Relaxed structures: Zr2GeSiO8

One point defect at a time was put into Zr2GeSiO8: O vacancy (next to 1 Ge); Ge-on-Zr antisite (site 1 of 2); Zr vacancy (site 2 of 2). The perfect cell has 24 atoms. Its lattice was held, and the atoms relaxed.

A neutral Ge-on-Zr antisite (site 1 of 2) in Zr2GeSiO8 (I-4), 24-atom cell, relaxed in PBE (VASP):
24
Lattice="0 5.3307 -3.4251 0 5.3307 3.4251 6.8502 0 0" pbc="T T T"
O 3.176 7.099 -1.843
O 0.339 4.57 -1.709
Zr 1.682 2.691 -1.585
Si 1.755 7.974 -1.637
O 3.081 4.451 -1.518
O 0.275 7.21 -1.358
O 5.044 6.137 -0.388
O 1.513 0.827 -0.322
O 5.289 3.365 -0.331
O 1.94 8.855 -0.222
Ge 3.425 5.343 0
Ge 0 5.698 0
Ge 0 10.564 0
Zr 3.425 10.635 0
O 4.91 8.855 0.222
O 5.337 0.827 0.322
O 1.562 3.365 0.331
O 1.806 6.137 0.388
O 6.576 7.21 1.358
O 3.769 4.451 1.518
Zr 5.168 2.691 1.585
Si 5.095 7.974 1.637
O 6.511 4.57 1.709
O 3.675 7.099 1.843

A neutral Zr vacancy (site 2 of 2) in Zr2GeSiO8 (I-4), 24-atom cell, spin-polarized, relaxed in PBE (VASP):
23
Lattice="0 5.3307 -3.4251 0 5.3307 3.4251 6.8502 0 0" pbc="T T T"
Zr 3.299 5.315 -3.383
O 3.116 7.189 -2.01
O 0.21 4.465 -1.938
Si 5.138 2.687 -1.713
Zr 5.138 7.983 -1.713
O 3.215 4.465 -1.487
O 0.309 7.189 -1.415
O 4.983 6.173 -0.425
O 1.966 9.044 -0.43
O 1.455 0.933 -0.305
O 5.487 3.441 -0.275
Zr 0.126 5.315 -0.042
Ge 3.438 5.327 0.031
O 1.97 6.264 0.305
O 4.789 8.771 0.275
O 5.293 0.842 0.425
O 1.459 3.713 0.43
O 6.371 6.95 1.379
O 3.867 4.448 1.53
Si 1.713 2.703 1.713
O 6.409 4.448 1.895
O 3.904 6.95 2.046
Ge 6.838 5.327 3.394
